TaNbN2 (Pmma)

The starting structure is that of NbN (P6_3/mmc), with 1/2 of the Nb replaced by Ta in one ordered arrangement.

How was it computed?
Our DFT code relaxed the cell in PBEsol, with our DFT code's soft PAW datasets, plane waves to 420 eV, Gaussian smearing of 0.1 eV. A copy was also relaxed with the machine-learned potential SevenNet-l3i5 and PBE (VASP).

Computing times, on virtual CPUs of a shared Intel Xeon (Granite Rapids) server
Method | k-points | One run
PBEsol (our DFT code) | 6×12×7 | 42 s on 1 CPU
PBE (VASP) | 6×12×7 | not given
r2SCAN+SOC (our DFT code) | 6×12×7 | 86 s on 6 CPUs
SevenNet-l3i5 | n/a | under 1 s on 1 CPU
One run is the wall time to compute the 8-atom cell from scratch, at fixed geometry with those k-points, plus any analysis of its bands, orbitals and charges, which differs between methods.

The density of states is a broadened average over interpolated bands, and can be 20% or more from the value at the Fermi level itself.

What does the calculation predict?
Formation energy (eV/atom): PBEsol gives −1.288, SevenNet-l3i5 gives −1.092, PBE gives −1.109
Volume per atom (Å³): PBEsol gives 10.44, SevenNet-l3i5 gives 10.87, PBE gives 10.73
Bulk modulus (GPa): PBEsol gives 353, SevenNet-l3i5 gives 325
Density of states at E_F (states/eV per atom): PBEsol gives 0.19, PBE gives 0.19
Shear modulus (GPa): PBEsol gives 222, SevenNet-l3i5 gives 161
Debye temperature from elasticity (K): PBEsol gives 649, SevenNet-l3i5 gives 561

It has no band gap in PBEsol, and the states at the Fermi level are mainly Nb d and Ta d.

What is known of its stability?
At 0 K, PBEsol finds no imaginary vibration at the zone centre.

Where are the atoms?
The crystal is orthorhombic (Pmma). Its primitive cell in JSON:
{"lattice_angstrom": [[5.533, 0.0, 0.0], [0.0, 2.9506, 0.0], [0.0, 0.0, 5.1135]], "species": ["N", "N", "N", "N", "Nb", "Nb", "Ta", "Ta"], "fractional": [[0.5, 0.0, 0.0], [0.0, 0.0, 0.0], [0.5, 0.5, 0.5], [0.0, 0.5, 0.5], [0.75, 0.5, 0.8344], [0.25, 0.5, 0.1656], [0.75, 0.0, 0.3317], [0.25, 0.0, 0.6683]]}